Relaxed structures: MgYHgTl

In MgYHgTl, a fraction x of the Tl atoms was replaced by In. Every composition used one cell of 12 atoms with 3 of these sites, and the atoms and the lattice relaxed.

MgYHgTl (Imm2), relaxed in PBEsol (GPAW):
{"group": "Imm2", "cell": {"a": 5.07, "b": 5.1, "c": 7.197}, "sites": [["Hg", "2b", 0, 0.5, 0.2476], ["Mg", "2a", 0, 0, 0.5006], ["Tl", "2b", 0, 0.5, 0.7519], ["Y", "2a", 0, 0, 0.9999]]}

MgYHgTl (Imm2), relaxed in r2SCAN (VASP):
{"group": "Imm2", "cell": {"a": 5.112, "b": 5.151, "c": 7.268}, "sites": [["Hg", "2b", 0, 0.5, 0.7528], ["Mg", "2a", 0, 0, 0.4993], ["Tl", "2b", 0, 0.5, 0.2477], ["Y", "2a", 0, 0, 0.0001]]}

Mg3Y3Hg3Tl2In (Imm2), relaxed in r2SCAN (VASP):
{"group": "Imm2", "cell": {"a": 5.139, "b": 15.323, "c": 7.261}, "sites": [["Hg", "2b", 0, 0.5, 0.2497], ["Hg", "4d", 0, 0.1643, 0.2538], ["In", "2b", 0, 0.5, 0.7487], ["Mg", "2a", 0, 0, 0.4979], ["Mg", "4d", 0, 0.3342, 0.5004], ["Tl", "4d", 0, 0.1667, 0.7476], ["Y", "2a", 0, 0, 0.9971], ["Y", "4d", 0, 0.3319, 0.0016]]}

MgYHgIn (Imm2), relaxed in PBEsol (GPAW):
{"group": "Imm2", "cell": {"a": 5.052, "b": 5.057, "c": 7.178}, "sites": [["Hg", "2b", 0, 0.5, 0.7511], ["In", "2b", 0, 0.5, 0.249], ["Mg", "2a", 0, 0, 0.4998], ["Y", "2a", 0, 0, 0.0001]]}

MgYHgIn (Imm2), relaxed in r2SCAN (VASP):
{"group": "Imm2", "cell": {"a": 5.105, "b": 5.108, "c": 7.25}, "sites": [["Hg", "2b", 0, 0.5, 0.7511], ["In", "2b", 0, 0.5, 0.249], ["Mg", "2a", 0, 0, 0.4998], ["Y", "2a", 0, 0, 0]]}
